BaCdF4 (R-3m)

BaCdF4 was modelled from SrCaF4 (R-3m; itself made from CaF2 by substitution) by replacing Sr by Ba, then replacing Ca by Cd.

PBEsol: plane-wave DFT (GPAW), gave the structure
r2SCAN0: hybrid DFT (VASP), at the PBEsol geometry
SevenNet-0: machine-learned potential, relaxed for itself
r2SCAN: meta-GGA DFT (VASP), relaxed for itself

A machine-learned potential finds that this structure, once disturbed, distorts and gains at least 20 meV per atom.

Property | Method and value
Band gap (eV) | PBEsol gives 3.83, r2SCAN0 gives 7.19, r2SCAN gives 4.50
Formation energy (eV/atom) | PBEsol gives −2.942, SevenNet-0 gives −2.955, r2SCAN gives −3.250
Volume per atom (Å³) | PBEsol gives 16.11, SevenNet-0 gives 17.19, r2SCAN gives 16.47
Bulk modulus (GPa) | PBEsol gives 79
Harmonic-mean electron mass (m_e) | PBEsol gives 0.524, r2SCAN gives 0.534
Shear modulus (GPa) | PBEsol gives 13
Highest TO phonon at Γ (cm⁻¹) | PBEsol gives 337, SevenNet-0 gives 323

In PBEsol the gap is indirect; the valence edge is mainly F p.

At 0 K, PBEsol finds no imaginary vibration at the zone centre, though SevenNet-0 finds almost no stiffness against one strain.

{"space_group": "R-3m (No. 166, hexagonal axes)", "abc_angstrom": [4.125, 4.125, 19.682], "angles": [90, 90, 120], "sites": [["F", "6c", 0, 0, 0.1147], ["F", "6c", 0, 0, 0.3653], ["Cd", "3a", 0, 0, 0], ["Ba", "3b", 0, 0, 0.5]]}

Ba has 8 F at 2.59 to 2.65 Å; Cd has 8 F at 2.26 to 2.46 Å.

Computing times, on virtual CPUs of a shared server
Method | k-points | One run
PBEsol (GPAW) | 7×7×7 | 2.4 min on 2 CPUs
r2SCAN (VASP) | 7×7×7 | not given
r2SCAN0 (VASP) | 4×4×4 | not given
SevenNet-0 | n/a | under 1 s on 1 CPU
One run is the wall time to compute the 6-atom cell from scratch, at fixed geometry with those k-points, plus any analysis of its bands, orbitals and charges, which differs between methods.